Relaxed structures: Nb2CuC

In Nb2CuC, one Nb atom in 16 was replaced by Mn, Mo or W. All runs used one cell of 32 atoms, in which the atoms and the lattice relaxed.

Nb2CuC (P63/mmc), relaxed in HSE06:
{"group": "P6_3/mmc", "cell": {"a": 3.11, "c": 13.334}, "sites": [["C", "2a", 0, 0, 0], ["Cu", "2c", "1/3", "2/3", 0.25], ["Nb", "4f", "1/3", "2/3", 0.59]]}

Nb2CuC (P63/mmc), relaxed in HSE12:
{"group": "P6_3/mmc", "cell": {"a": 3.104, "c": 13.368}, "sites": [["C", "2a", 0, 0, 0], ["Cu", "2c", "1/3", "2/3", 0.25], ["Nb", "4f", "1/3", "2/3", 0.5897]]}

Mn substituting for Nb in Nb2CuC (P63/mmc), 1 in 16, relaxed in r2SCAN:
{"group": "P3m1", "cell": {"a": 6.238, "c": 12.989}, "sites": [["C", "1b", "1/3", "2/3", 0.5026], ["C", "1b", "1/3", "2/3", 0.9979], ["C", "3d", 0.3298, 0.1649, 0.5069], ["C", "3d", 0.335, 0.1675, 0.998], ["Cu", "1a", 0, 0, 0.2512], ["Cu", "1c", "2/3", "1/3", 0.7511], ["Cu", "3d", 0.1353, 0.2707, 0.7417], ["Cu", "3d", 0.5125, 0.0249, 0.2525], ["Mn", "1a", 0, 0, 0.5699], ["Nb", "1a", 0, 0, 0.9108], ["Nb", "1c", "2/3", "1/3", 0.0877], ["Nb", "1c", "2/3", "1/3", 0.4169], ["Nb", "3d", 0.0043, 0.5022, 0.9016], ["Nb", "3d", 0.0059, 0.503, 0.5995], ["Nb", "3d", 0.1665, 0.333, 0.4104], ["Nb", "3d", 0.168, 0.3361, 0.0932]]}

Mn substituting for Nb in Nb2CuC (P63/mmc), 1 in 16, relaxed in PBEsol:
{"group": "P3m1", "cell": {"a": 6.197, "c": 12.898}, "sites": [["C", "1b", "1/3", "2/3", 0.5028], ["C", "1b", "1/3", "2/3", 0.998], ["C", "3d", 0.3294, 0.1647, 0.5068], ["C", "3d", 0.3352, 0.1676, 0.998], ["Cu", "1a", 0, 0, 0.2511], ["Cu", "1c", "2/3", "1/3", 0.7511], ["Cu", "3d", 0.1362, 0.2724, 0.7419], ["Cu", "3d", 0.5103, 0.0207, 0.2524], ["Mn", "1a", 0, 0, 0.5709], ["Nb", "1a", 0, 0, 0.9105], ["Nb", "1c", "2/3", "1/3", 0.0884], ["Nb", "1c", "2/3", "1/3", 0.4163], ["Nb", "3d", 0.004, 0.502, 0.9021], ["Nb", "3d", 0.0052, 0.5026, 0.5991], ["Nb", "3d", 0.1665, 0.3331, 0.4106], ["Nb", "3d", 0.1678, 0.3356, 0.0927]]}

Mn substituting for Nb in Nb2CuC (P63/mmc), 1 in 16, relaxed in HSE06:
{"group": "P3m1", "cell": {"a": 6.201, "c": 13.175}, "sites": [["C", "1b", "1/3", "2/3", 0.503], ["C", "1b", "1/3", "2/3", 0.9977], ["C", "3d", 0.3344, 0.1672, 0.5069], ["C", "3d", 0.3352, 0.1676, 0.9979], ["Cu", "1a", 0, 0, 0.2517], ["Cu", "1c", "2/3", "1/3", 0.751], ["Cu", "3d", 0.1382, 0.2764, 0.7418], ["Cu", "3d", 0.5048, 0.0097, 0.2526], ["Mn", "1a", 0, 0, 0.5675], ["Nb", "1a", 0, 0, 0.9114], ["Nb", "1c", "2/3", "1/3", 0.0871], ["Nb", "1c", "2/3", "1/3", 0.4157], ["Nb", "3d", 0.0029, 0.5014, 0.9049], ["Nb", "3d", 0.0041, 0.5021, 0.5961], ["Nb", "3d", 0.166, 0.332, 0.4149], ["Nb", "3d", 0.1674, 0.3348, 0.09]]}

Mo substituting for Nb in Nb2CuC (P63/mmc), 1 in 16, relaxed in r2SCAN:
{"group": "P3m1", "cell": {"a": 6.259, "c": 13.094}, "sites": [["C", "1b", "1/3", "2/3", 0.5011], ["C", "1b", "1/3", "2/3", 0.9989], ["C", "3d", 0.3348, 0.1674, 0.9994], ["C", "3d", 0.3357, 0.1678, 0.5019], ["Cu", "1a", 0, 0, 0.2506], ["Cu", "1c", "2/3", "1/3", 0.7508], ["Cu", "3d", 0.1432, 0.2864, 0.7472], ["Cu", "3d", 0.5087, 0.0175, 0.2508], ["Mo", "1a", 0, 0, 0.581], ["Nb", "1a", 0, 0, 0.9114], ["Nb", "1c", "2/3", "1/3", 0.0894], ["Nb", "1c", "2/3", "1/3", 0.4127], ["Nb", "3d", 0.0027, 0.5014, 0.9048], ["Nb", "3d", 0.0036, 0.5018, 0.596], ["Nb", "3d", 0.1673, 0.3346, 0.408], ["Nb", "3d", 0.1677, 0.3354, 0.0932]]}

Mo substituting for Nb in Nb2CuC (P63/mmc), 1 in 16, relaxed in PBEsol:
{"group": "P3m1", "cell": {"a": 6.219, "c": 12.997}, "sites": [["C", "1b", "1/3", "2/3", 0.5013], ["C", "1b", "1/3", "2/3", 0.9989], ["C", "3d", 0.3352, 0.1676, 0.9995], ["C", "3d", 0.3358, 0.1679, 0.5018], ["Cu", "1a", 0, 0, 0.2506], ["Cu", "1c", "2/3", "1/3", 0.7507], ["Cu", "3d", 0.1449, 0.2898, 0.7473], ["Cu", "3d", 0.5047, 0.0093, 0.2508], ["Mo", "1a", 0, 0, 0.5818], ["Nb", "1a", 0, 0, 0.911], ["Nb", "1c", "2/3", "1/3", 0.0905], ["Nb", "1c", "2/3", "1/3", 0.4114], ["Nb", "3d", 0.0022, 0.5011, 0.9053], ["Nb", "3d", 0.0028, 0.5014, 0.5955], ["Nb", "3d", 0.1671, 0.3343, 0.4085], ["Nb", "3d", 0.1674, 0.3348, 0.0925]]}

Mo substituting for Nb in Nb2CuC (P63/mmc), 1 in 16, relaxed in HSE06:
{"group": "P3m1", "cell": {"a": 6.217, "c": 13.277}, "sites": [["C", "1b", "1/3", "2/3", 0.5009], ["C", "1b", "1/3", "2/3", 0.9991], ["C", "3d", 0.3349, 0.1674, 0.9994], ["C", "3d", 0.3362, 0.1681, 0.5019], ["Cu", "1a", 0, 0, 0.2507], ["Cu", "1c", "2/3", "1/3", 0.7509], ["Cu", "3d", 0.1461, 0.2921, 0.7471], ["Cu", "3d", 0.5034, 0.0068, 0.2508], ["Mo", "1a", 0, 0, 0.5799], ["Nb", "1a", 0, 0, 0.912], ["Nb", "1c", "2/3", "1/3", 0.0886], ["Nb", "1c", "2/3", "1/3", 0.4138], ["Nb", "3d", 0.0019, 0.501, 0.908], ["Nb", "3d", 0.0031, 0.5016, 0.5928], ["Nb", "3d", 0.1669, 0.3337, 0.411], ["Nb", "3d", 0.1671, 0.3343, 0.0903]]}

W substituting for Nb in Nb2CuC (P63/mmc), 1 in 16, relaxed in r2SCAN:
{"group": "P3m1", "cell": {"a": 6.256, "c": 13.102}, "sites": [["C", "1b", "1/3", "2/3", 0.5008], ["C", "1b", "1/3", "2/3", 0.999], ["C", "3d", 0.333, 0.1665, 0.5021], ["C", "3d", 0.3344, 0.1672, 0.9995], ["Cu", "1a", 0, 0, 0.2503], ["Cu", "1c", "2/3", "1/3", 0.7509], ["Cu", "3d", 0.1426, 0.2851, 0.747], ["Cu", "3d", 0.5124, 0.0248, 0.2509], ["Nb", "1a", 0, 0, 0.9119], ["Nb", "1c", "2/3", "1/3", 0.0886], ["Nb", "1c", "2/3", "1/3", 0.4144], ["Nb", "3d", 0.003, 0.5015, 0.9047], ["Nb", "3d", 0.0044, 0.5022, 0.5961], ["Nb", "3d", 0.1678, 0.3356, 0.4071], ["Nb", "3d", 0.1679, 0.3359, 0.0935], ["W", "1a", 0, 0, 0.5816]]}

W substituting for Nb in Nb2CuC (P63/mmc), 1 in 16, relaxed in PBEsol:
{"group": "P3m1", "cell": {"a": 6.217, "c": 13.006}, "sites": [["C", "1b", "1/3", "2/3", 0.5009], ["C", "1b", "1/3", "2/3", 0.9991], ["C", "3d", 0.3335, 0.1668, 0.5018], ["C", "3d", 0.3348, 0.1674, 0.9995], ["Cu", "1a", 0, 0, 0.2504], ["Cu", "1c", "2/3", "1/3", 0.7508], ["Cu", "3d", 0.1444, 0.2888, 0.7472], ["Cu", "3d", 0.5089, 0.0179, 0.2508], ["Nb", "1a", 0, 0, 0.9116], ["Nb", "1c", "2/3", "1/3", 0.0896], ["Nb", "1c", "2/3", "1/3", 0.4131], ["Nb", "3d", 0.0025, 0.5012, 0.9053], ["Nb", "3d", 0.0035, 0.5018, 0.5955], ["Nb", "3d", 0.1676, 0.3352, 0.4076], ["Nb", "3d", 0.1676, 0.3353, 0.0929], ["W", "1a", 0, 0, 0.5824]]}

W substituting for Nb in Nb2CuC (P63/mmc), 1 in 16, relaxed in HSE06:
{"group": "P3m1", "cell": {"a": 6.215, "c": 13.291}, "sites": [["C", "1b", "1/3", "2/3", 0.5007], ["C", "1b", "1/3", "2/3", 0.9992], ["C", "3d", 0.3339, 0.167, 0.5019], ["C", "3d", 0.3346, 0.1673, 0.9995], ["Cu", "1a", 0, 0, 0.2504], ["Cu", "1c", "2/3", "1/3", 0.7509], ["Cu", "3d", 0.1456, 0.2912, 0.747], ["Cu", "3d", 0.5068, 0.0136, 0.2509], ["Nb", "1a", 0, 0, 0.9126], ["Nb", "1c", "2/3", "1/3", 0.0879], ["Nb", "1c", "2/3", "1/3", 0.4151], ["Nb", "3d", 0.0021, 0.501, 0.9079], ["Nb", "3d", 0.0037, 0.5018, 0.5929], ["Nb", "3d", 0.1673, 0.3347, 0.0905], ["Nb", "3d", 0.1674, 0.3347, 0.4103], ["W", "1a", 0, 0, 0.5807]]}

W substituting for Nb in Nb2CuC (P63/mmc), 1 in 16, relaxed in HSE12:
{"group": "P3m1", "cell": {"a": 6.203, "c": 13.324}, "sites": [["C", "1b", "1/3", "2/3", 0.5005], ["C", "1b", "1/3", "2/3", 0.9994], ["C", "3d", 0.3341, 0.167, 0.5019], ["C", "3d", 0.3345, 0.1673, 0.9994], ["Cu", "1a", 0, 0, 0.2504], ["Cu", "1c", "2/3", "1/3", 0.7509], ["Cu", "3d", 0.1455, 0.2911, 0.747], ["Cu", "3d", 0.5073, 0.0146, 0.2509], ["Nb", "1a", 0, 0, 0.9129], ["Nb", "1c", "2/3", "1/3", 0.0874], ["Nb", "1c", "2/3", "1/3", 0.4156], ["Nb", "3d", 0.0023, 0.5012, 0.9082], ["Nb", "3d", 0.004, 0.502, 0.5925], ["Nb", "3d", 0.1673, 0.3345, 0.0904], ["Nb", "3d", 0.1673, 0.3346, 0.4105], ["W", "1a", 0, 0, 0.5804]]}
